Relaxed structures: PbGe2C

Biaxial strain was applied to PbGe2C in the (0001) plane. Positive strain is tensile. Indices refer to the conventional cell of the ordered crystal (P3m1). The atoms and the rest of the lattice relaxed, so that the only stress is the imposed one.

PbGe2C (P3m1), -1% biaxial strain in the (0001) plane, relaxed in rev-vdW-DF2 (VASP):
{"group": "P3m1", "cell": {"a": 3.21, "c": 8.913}, "sites": [["C", "1a", 0, 0, 0.9359], ["Ge", "1a", 0, 0, 0.7131], ["Ge", "1b", "1/3", "2/3", 0.0135], ["Pb", "1b", "1/3", "2/3", 0.3375]]}

PbGe2C (P3m1), -2% biaxial strain in the (0001) plane, relaxed in rev-vdW-DF2 (VASP):
{"group": "P3m1", "cell": {"a": 3.178, "c": 8.953}, "sites": [["C", "1a", 0, 0, 0.9357], ["Ge", "1a", 0, 0, 0.7142], ["Ge", "1b", "1/3", "2/3", 0.0141], ["Pb", "1b", "1/3", "2/3", 0.336]]}

PbGe2C (P3m1), -3% biaxial strain in the (0001) plane, relaxed in rev-vdW-DF2 (VASP):
{"group": "P3m1", "cell": {"a": 3.145, "c": 8.976}, "sites": [["C", "1a", 0, 0, 0.9354], ["Ge", "1a", 0, 0, 0.7146], ["Ge", "1b", "1/3", "2/3", 0.0147], ["Pb", "1b", "1/3", "2/3", 0.3353]]}

PbGe2C (P3m1), -3% biaxial strain in the (0001) plane, other dimensions held, relaxed in rev-vdW-DF2 (VASP):
{"group": "P3m1", "cell": {"a": 3.145, "c": 8.841}, "sites": [["C", "1a", 0, 0, 0.9347], ["Ge", "1a", 0, 0, 0.7108], ["Ge", "1b", "1/3", "2/3", 0.0149], ["Pb", "1b", "1/3", "2/3", 0.3396]]}
